CaTa2O6 (P42/mnm)

CaTa2O6 was modelled from MgTa2O6 (P42/mnm) by replacing Mg by Ca.

How was it computed?
The geometry is from PBE (VASP, 520 eV cutoff) under symmetry constraints. Values from the machine-learned potential MACE-MPA-0 follow a separate relaxation.

Computing times, on virtual CPUs of a shared server
Method | k-points | One run
PBE (VASP) | 5×5×3 | 4.2 min on 1 CPU
MACE-MPA-0 | n/a | under 1 s on 1 CPU
One run is the wall time to compute the 18-atom cell from scratch, at fixed geometry with those k-points, plus any analysis of its bands, orbitals and charges, which differs between methods.

Where are the atoms?
data_CaTa2O6
_symmetry_space_group_name_H-M 'P42/mnm'
_symmetry_Int_Tables_number 136
_cell_length_a 4.913
_cell_length_b 4.913
_cell_length_c 9.632
_cell_angle_alpha 90
_cell_angle_beta 90
_cell_angle_gamma 90
loop_
_atom_site_label
_atom_site_fract_x
_atom_site_fract_y
_atom_site_fract_z
O1 0.2873 0.2873 0.3078
O2 0.3249 0.3249 0
Ca1 0 0 0
Ta1 0 0 0.3325

Ca has 6 O at 2.26 to 2.37 Å; Ta has 6 O at 2.00 to 2.02 Å.

What does the calculation predict?
Property | PBE | MACE-MPA-0
Band gap (eV) | 2.61 | n/a
Formation energy (eV/atom) | −2.970 | n/a
Volume per atom (Å³) | 12.92 | 12.96
Bulk modulus (GPa) | n/a | 173
Harmonic-mean electron mass (m_e) | 2.048 | n/a
Harmonic-mean hole mass (m_e) | 2.65 | n/a

In PBE the gap is direct; the valence edge is mainly O p; the conduction edge is mainly Ta d.

What is known of its stability?
At 0 K, MACE-MPA-0 finds no imaginary vibration in a supercell of 72 atoms.